Relaxed structures: Pb2Cd2S3Te

In Pb2Cd2S3Te, every Pb atom was replaced by Sn or Hg. Each began in the structure of Pb2Cd2S3Te, and the atoms and the lattice relaxed within its symmetry.

Pb2Cd2S3Te (P4mm), unstable to distortion according to a learned potential, relaxed in PBEsol (VASP):
{"group": "P4mm", "cell": {"a": 4.249, "c": 11.288}, "sites": [["Cd", "1a", 0, 0, 0.9837], ["Cd", "1b", 0.5, 0.5, 0.7555], ["Pb", "1a", 0, 0, 0.5231], ["Pb", "1b", 0.5, 0.5, 0.231], ["S", "1a", 0, 0, 0.7634], ["S", "1b", 0.5, 0.5, 0.5269], ["S", "1b", 0.5, 0.5, 0.9819], ["Te", "1a", 0, 0, 0.2345]]}

Sn2Cd2S3Te (P4mm), unstable to distortion according to a learned potential, relaxed in PBEsol (VASP):
{"group": "P4mm", "cell": {"a": 4.144, "c": 11.274}, "sites": [["Cd", "1a", 0, 0, 0.9857], ["Cd", "1b", 0.5, 0.5, 0.7534], ["S", "1a", 0, 0, 0.7607], ["S", "1b", 0.5, 0.5, 0.5232], ["S", "1b", 0.5, 0.5, 0.9864], ["Sn", "1a", 0, 0, 0.5248], ["Sn", "1b", 0.5, 0.5, 0.2248], ["Te", "1a", 0, 0, 0.2409]]}

Hg2Cd2S3Te (P4mm), unstable to distortion according to a learned potential, relaxed in PBEsol (VASP):
{"group": "P4mm", "cell": {"a": 3.845, "c": 12.303}, "sites": [["Cd", "1a", 0, 0, 0.9701], ["Cd", "1b", 0.5, 0.5, 0.747], ["Hg", "1a", 0, 0, 0.5197], ["Hg", "1b", 0.5, 0.5, 0.2038], ["S", "1a", 0, 0, 0.7628], ["S", "1b", 0.5, 0.5, 0.5363], ["S", "1b", 0.5, 0.5, 0.9884], ["Te", "1a", 0, 0, 0.2719]]}

Sn2Cd2S3Te (P4mm), held on the lattice of Pb2Cd2S3Te, relaxed in r2SCAN (VASP):
{"group": "P4mm", "cell": {"a": 4.31, "c": 11.445}, "sites": [["Cd", "1a", 0, 0, 0.9831], ["Cd", "1b", 0.5, 0.5, 0.7572], ["S", "1a", 0, 0, 0.762], ["S", "1b", 0.5, 0.5, 0.5365], ["S", "1b", 0.5, 0.5, 0.9823], ["Sn", "1a", 0, 0, 0.5334], ["Sn", "1b", 0.5, 0.5, 0.2141], ["Te", "1a", 0, 0, 0.2314]]}

Sn2Cd2S3Te (P4mm), held on the lattice of Pb2Cd2S3Te, relaxed in PBEsol (VASP):
{"group": "P4mm", "cell": {"a": 4.244, "c": 11.301}, "sites": [["Cd", "1a", 0, 0, 0.9846], ["Cd", "1b", 0.5, 0.5, 0.7549], ["S", "1a", 0, 0, 0.7615], ["S", "1b", 0.5, 0.5, 0.5288], ["S", "1b", 0.5, 0.5, 0.9842], ["Sn", "1a", 0, 0, 0.5284], ["Sn", "1b", 0.5, 0.5, 0.2206], ["Te", "1a", 0, 0, 0.237]]}
